Relaxed structures: SiC

Biaxial strain was applied to SiC in the (0001) plane. Positive strain is tensile. The atoms and the rest of the lattice relaxed, so that the only stress is the imposed one.

SiC (R3m), +2% biaxial strain in the (0001) plane, other dimensions held, relaxed in PBEsol (Quantum ESPRESSO):
{"group": "R3m", "cell": {"a": 3.14, "c": 128.382}, "sites": [["C", "3a", 0, 0, 0.0147], ["C", "3a", 0, 0, 0.054], ["C", "3a", 0, 0, 0.1324], ["C", "3a", 0, 0, 0.1716], ["C", "3a", 0, 0, 0.25], ["C", "3a", 0, 0, 0.2892], ["C", "3a", 0, 0, 0.3677], ["C", "3a", 0, 0, 0.4265], ["C", "3a", 0, 0, 0.4854], ["C", "3a", 0, 0, 0.5442], ["C", "3a", 0, 0, 0.603], ["C", "3a", 0, 0, 0.6618], ["C", "3a", 0, 0, 0.7402], ["C", "3a", 0, 0, 0.7794], ["C", "3a", 0, 0, 0.8579], ["C", "3a", 0, 0, 0.8971], ["C", "3a", 0, 0, 0.9755], ["Si", "3a", 0, 0, 0.0392], ["Si", "3a", 0, 0, 0.1176], ["Si", "3a", 0, 0, 0.1568], ["Si", "3a", 0, 0, 0.2352], ["Si", "3a", 0, 0, 0.2745], ["Si", "3a", 0, 0, 0.3529], ["Si", "3a", 0, 0, 0.4117], ["Si", "3a", 0, 0, 0.4705], ["Si", "3a", 0, 0, 0.5294], ["Si", "3a", 0, 0, 0.5882], ["Si", "3a", 0, 0, 0.647], ["Si", "3a", 0, 0, 0.7254], ["Si", "3a", 0, 0, 0.7647], ["Si", "3a", 0, 0, 0.8431], ["Si", "3a", 0, 0, 0.8823], ["Si", "3a", 0, 0, 0.9607], ["Si", "3a", 0, 0, 0.9999]]}
